Crystal record: In8P2As3Sb3 (P3m1)

This crystal was derived from Ga8P2As3Sb3 (P3m1; itself made from GaAs by substitution) by replacing Ga by In.

PBE: plane-wave DFT (VASP), gave the structure
B3LYP: hybrid DFT (VASP), at the PBE geometry
MACE-MPA-0: machine-learned potential, relaxed for itself

Computing times, on virtual CPUs of a shared server
Method | k-points | One run
PBE (VASP) | 7×7×1 | not given
r2SCAN (GPAW) | 7×7×1 | 12 min on 8 CPUs
B3LYP (VASP) | 4×4×1 | not given
MACE-MPA-0 | n/a | under 1 s on 1 CPU
One run is the wall time to compute the 16-atom cell from scratch, at fixed geometry with those k-points, plus any analysis of its bands, orbitals and charges, which differs between methods.

The formation energy's elemental references include orthorhombic P.

The crystal is trigonal (P3m1). Its primitive cell in POSCAR format:
In8P2As3Sb3
1.0
4.4452 0 0
-2.2226 3.8497 0
0 0 29.2578
P In As Sb
2 8 3 3
Direct
0.3333 0.6667 0.0899
0.6667 0.3333 0.9752
0.3333 0.6667 0.2362
0.6667 0.3333 0.1149
0.3333 0.6667 0.5084
0.6667 0.3333 0.3727
0.3333 0.6667 0.751
0.6667 0.3333 0.6295
0.3333 0.6667 0.0009
0.6667 0.3333 0.8868
0.6667 0.3333 0.2073
0.3333 0.6667 0.5998
0.6667 0.3333 0.7213
0.3333 0.6667 0.3348
0.6667 0.3333 0.4702
0.3333 0.6667 0.8489

Method | Band gap (eV) | Formation energy (eV/atom) | Volume per atom (Å³) | Bulk modulus (GPa)
PBE | 0.00 | −0.150 | 31.29 | n/a
B3LYP | 0.35 | n/a | n/a | n/a
MACE-MPA-0 | n/a | −0.167 | 31.20 | 48

It has no band gap in PBE.

At 0 K, MACE-MPA-0 finds no imaginary vibration in a supercell of 64 atoms.